Crystal record: NaScSn2O6 (P4/mmm)

NaScSn2O6 was built from KLaSn2O6 (P4/mmm; itself made from SrTiO3 by substitution) by replacing K by Na, then replacing La by Sc.

Structure relaxed by r2SCAN in the program VASP. Also run on that structure: the hybrid HSEsol (VASP). Relaxed separately: PBEsol (VASP) and the machine-learned potential SevenNet-l3i5+D3(BJ).

Computing times, on virtual CPUs of a shared Intel Xeon server
Method | k-points | One run
r2SCAN (VASP) | 6×6×3 | 2.7 min on 1 CPU
PBEsol (VASP) | 6×6×3 | 82 s on 1 CPU
r2SCAN+rVV10 (VASP) | 6×6×3 | 2.1 min on 2 CPUs
HSEsol (VASP) | 3×3×2 | 2.9 min on 2 CPUs
SevenNet-l3i5+D3(BJ) | n/a | under 1 s on 1 CPU
One run is the wall time to compute the 10-atom cell from scratch, at fixed geometry with those k-points, plus any analysis of its bands, orbitals and charges, which differs between methods.

A machine-learned potential finds that this structure, once disturbed, distorts and gains at least 276 meV per atom.

The crystal is tetragonal (P4/mmm). Its primitive cell in extended XYZ format, in Å:
10
Lattice="3.959 0 0 0 0 -3.959 0 8.0305 0" pbc="T T T"
O 0 2.361 -1.98
O 1.98 2.361 0
O 1.98 0 -1.98
O 0 5.669 -1.98
O 1.98 5.669 0
O 1.98 4.015 -1.98
Na 0 0 0
Sn 1.98 2.009 -1.98
Sn 1.98 6.021 -1.98
Sc 0 4.015 0

Band gap (eV): r2SCAN gives 2.35, HSEsol gives 3.15, PBEsol gives 1.50
Formation energy (eV/atom): r2SCAN gives −2.040, PBEsol gives −1.892, SevenNet-l3i5+D3(BJ) gives −1.874
Volume per atom (Å³): r2SCAN gives 12.59, PBEsol gives 12.61, SevenNet-l3i5+D3(BJ) gives 12.76
Harmonic-mean electron mass (m_e): r2SCAN gives 0.361, PBEsol gives 0.244
Harmonic-mean hole mass (m_e): r2SCAN gives 1.53, PBEsol gives 1.47

In r2SCAN the gap is indirect; the valence edge is mainly O p; the conduction edge is mainly Sn s and Sc d.

At 0 K, SevenNet-l3i5+D3(BJ) finds it unstable, with imaginary vibration at the zone centre (down to 263i cm⁻¹).